Relaxed structures: PbSnSe2

In PbSnSe2, every Se atom was replaced by S or Te. Each began in the structure of PbSnSe2, and the atoms and the lattice relaxed within its symmetry.

PbSnSe2 (Amm2), unstable to distortion according to a learned potential, relaxed in LDA (CP2K):
{"group": "Amm2", "cell": {"a": 4.247, "b": 4.201, "c": 11.601}, "sites": [["Pb", "2b", 0.5, 0, 0.623], ["Se", "2a", 0, 0, 0.1417], ["Se", "2b", 0.5, 0, 0.8646], ["Sn", "2a", 0, 0, 0.3707]]}

PbSnS2 (Amm2), unstable to distortion according to a learned potential, relaxed in rev-vdW-DF2 (VASP):
{"group": "Amm2", "cell": {"a": 4.185, "b": 4.115, "c": 11.623}, "sites": [["Pb", "2b", 0.5, 0, 0.6209], ["S", "2a", 0, 0, 0.1501], ["S", "2b", 0.5, 0, 0.8588], ["Sn", "2a", 0, 0, 0.3703]]}

PbSnTe2 (Amm2), relaxed in LDA (CP2K):
{"group": "Amm2", "cell": {"a": 4.539, "b": 4.446, "c": 12.261}, "sites": [["Pb", "2b", 0.5, 0, 0.6281], ["Sn", "2a", 0, 0, 0.3678], ["Te", "2a", 0, 0, 0.1335], ["Te", "2b", 0.5, 0, 0.8706]]}

PbSnS2 (Amm2), held on the lattice of PbSnSe2, relaxed in rev-vdW-DF2 (VASP):
{"group": "Amm2", "cell": {"a": 4.365, "b": 4.276, "c": 11.882}, "sites": [["Pb", "2b", 0.5, 0, 0.629], ["S", "2a", 0, 0, 0.1491], ["S", "2b", 0.5, 0, 0.8573], ["Sn", "2a", 0, 0, 0.3646]]}
